Relaxed structures: VSnS3Se

Sheets with different numbers of (001) layers were taken from layered VSnS3Se, stacked as in the bulk. Indices refer to the conventional cell of the ordered crystal (P21/m). Each sheet stands free in vacuum, and its atoms and in-plane lattice relaxed.

A sheet of VSnS3Se (P21/m), 1 layer, spin-polarized, relaxed in PBE+D3(BJ):
6
Lattice="3.4163 0 0 0 6.3895 0 0 0 16.0171" pbc="T T F"
Se 2.562 0.321 6.446
S 0.854 3.96 6.718
Sn 0.854 1.746 7.973
V 2.562 4.836 8.229
S 0.854 5.923 9.43
S 2.562 2.919 9.517

A sheet of VSnS3Se (P21/m), 2 layers, spin-polarized, relaxed in PBE+D3(BJ):
12
Lattice="3.4249 0 0 0 6.3792 0 0 0 21.5666" pbc="T T F"
Se 2.569 0.308 6.405
S 0.856 3.944 6.676
Sn 0.856 1.724 7.917
V 2.569 4.819 8.185
S 0.856 5.894 9.393
S 2.569 2.903 9.454
S 0.856 3.774 12.113
S 2.569 0.784 12.173
V 0.856 1.858 13.381
Sn 2.569 4.953 13.649
S 2.569 2.734 14.891
Se 0.856 6.37 15.162
